Relaxed structures: SnGe7

Biaxial strain was applied to SnGe7 in the (0001) plane. Positive strain is tensile. The atoms and the rest of the lattice relaxed, so that the only stress is the imposed one.

SnGe7 (P3m1), -1.5% biaxial strain in the (0001) plane, relaxed in PBEsol (VASP):
{"group": "P3m1", "cell": {"a": 4.026, "c": 13.484}, "sites": [["Ge", "1a", 0, 0, 0.0852], ["Ge", "1a", 0, 0, 0.4201], ["Ge", "1a", 0, 0, 0.6006], ["Ge", "1a", 0, 0, 0.9033], ["Ge", "1b", "1/3", "2/3", 0.1452], ["Ge", "1c", "2/3", "1/3", 0.6603], ["Ge", "1c", "2/3", "1/3", 0.844], ["Sn", "1b", "1/3", "2/3", 0.3414]]}

SnGe7 (P3m1), +1.5% biaxial strain in the (0001) plane, relaxed in PBEsol (VASP):
{"group": "P3m1", "cell": {"a": 4.148, "c": 13.315}, "sites": [["Ge", "1a", 0, 0, 0.0872], ["Ge", "1a", 0, 0, 0.4176], ["Ge", "1a", 0, 0, 0.6013], ["Ge", "1a", 0, 0, 0.9025], ["Ge", "1b", "1/3", "2/3", 0.1437], ["Ge", "1c", "2/3", "1/3", 0.6586], ["Ge", "1c", "2/3", "1/3", 0.8456], ["Sn", "1b", "1/3", "2/3", 0.3433]]}

SnGe7 (P3m1), +3% biaxial strain in the (0001) plane, relaxed in PBEsol (VASP):
{"group": "P3m1", "cell": {"a": 4.209, "c": 13.251}, "sites": [["Ge", "1a", 0, 0, 0.088], ["Ge", "1a", 0, 0, 0.4167], ["Ge", "1a", 0, 0, 0.6015], ["Ge", "1a", 0, 0, 0.9021], ["Ge", "1b", "1/3", "2/3", 0.1434], ["Ge", "1c", "2/3", "1/3", 0.6577], ["Ge", "1c", "2/3", "1/3", 0.846], ["Sn", "1b", "1/3", "2/3", 0.3445]]}

SnGe7 (P3m1), +3% biaxial strain in the (0001) plane, other dimensions held, relaxed in PBEsol (VASP):
{"group": "P3m1", "cell": {"a": 4.209, "c": 13.394}, "sites": [["Ge", "1a", 0, 0, 0.0876], ["Ge", "1a", 0, 0, 0.417], ["Ge", "1a", 0, 0, 0.6012], ["Ge", "1a", 0, 0, 0.9025], ["Ge", "1b", "1/3", "2/3", 0.1438], ["Ge", "1c", "2/3", "1/3", 0.6582], ["Ge", "1c", "2/3", "1/3", 0.8457], ["Sn", "1b", "1/3", "2/3", 0.3441]]}
